Relaxed structures: Co2ZrSi2

Superlattices of Co2ZrSi2 and Co2ZrGe2 were built with (110) interfaces. Each has n planes of Si and then n of Ge, and n was varied. Each stands free: its atoms and lattice relaxed, so the two kinds of layer share one in-plane lattice. The two pure crystals are given unstrained, in the same structure.

Co2ZrSiGe (Cmmm), 1 + 1 superlattice, relaxed in PBEsol (GPAW):
{"group": "Cmmm", "cell": {"a": 5.293, "b": 9.777, "c": 5.307}, "sites": [["Co", "8m", 0.25, 0.25, 0.2586], ["Ge", "4i", 0, 0.3767, 0], ["Si", "4j", 0, 0.1202, 0.5], ["Zr", "2a", 0, 0, 0], ["Zr", "2c", 0, 0.5, 0.5]]}

Co2ZrSiGe (Cmme), 2 + 2 superlattice, relaxed in PBEsol (GPAW):
{"group": "Cmme", "cell": {"a": 5.294, "b": 9.778, "c": 10.613}, "sites": [["Co", "4a", 0.25, 0, 0], ["Co", "4b", 0.25, 0, 0.5], ["Co", "8l", 0.25, 0, 0.2433], ["Ge", "8m", 0, 0.1274, 0.3727], ["Si", "8m", 0, 0.1291, 0.8772], ["Zr", "4g", 0, 0.25, 0.1208], ["Zr", "4g", 0, 0.25, 0.6299]]}

Co2ZrGe2 (I4/mmm), relaxed in PBEsol (GPAW):
{"group": "I4/mmm", "cell": {"a": 3.778, "c": 9.978}, "sites": [["Co", "4d", 0, 0.5, 0.25], ["Ge", "4e", 0, 0, 0.3785], ["Zr", "2a", 0, 0, 0]]}
